Tetragonal ZnSiSb2 from first principles

This crystal was built from ZnSnAs2 (I-42d) by replacing As by Sb, then replacing Sn by Si.

Method
Structure relaxed by PBE in the program VASP. Also run on that structure: r2SCAN+rVV10 (VASP). Relaxed separately: the machine-learned potential PET-OMAD-S.

Computing times, on virtual CPUs of a shared server
Method | k-points | One run
PBE (VASP) | 6×6×6 | 2.1 min on 1 CPU
r2SCAN+rVV10 (VASP) | 6×6×6 | 20 min on 2 CPUs
PET-OMAD-S | n/a | under 1 s on 1 CPU
One run is the wall time to compute the 8-atom cell from scratch, at fixed geometry with those k-points, plus any analysis of its bands, orbitals and charges, which differs between methods.

Properties
Property | Method and value
Band gap (eV) | PBE gives 0.31, r2SCAN+rVV10 gives 0.71
Formation energy (eV/atom) | PBE gives 0.025, PET-OMAD-S gives 0.046
Volume per atom (Å³) | PBE gives 28.39, PET-OMAD-S gives 27.07
Bulk modulus (GPa) | PET-OMAD-S gives 52
Harmonic-mean electron mass (m_e) | PBE gives 0.025
Harmonic-mean hole mass (m_e) | PBE gives 0.06

In PBE the gap is direct; the valence edge is mainly Sb p; the conduction edge is mainly Sb s, Si s and Zn s.

Stability
At 0 K, PET-OMAD-S finds no imaginary vibration in a supercell of 64 atoms. In PBE it is unstable against its elements.

Structure
The crystal is tetragonal (I-42d). Its primitive cell in POSCAR format:
ZnSiSb2
1.0
-3.0662 3.0662 6.0389
3.0662 -3.0662 6.0389
3.0662 3.0662 -6.0389
Zn Sb Si
2 4 2
Direct
0 0 0
0.75 0.25 0.5
0.375 0.3799 0.5049
0.875 0.8701 0.4951
0.6201 0.125 0.9951
0.1299 0.625 0.0049
0.5 0.5 0
0.25 0.75 0.5

Zn has 4 Sb at 2.66 Å; Si has 4 Sb at 2.62 Å.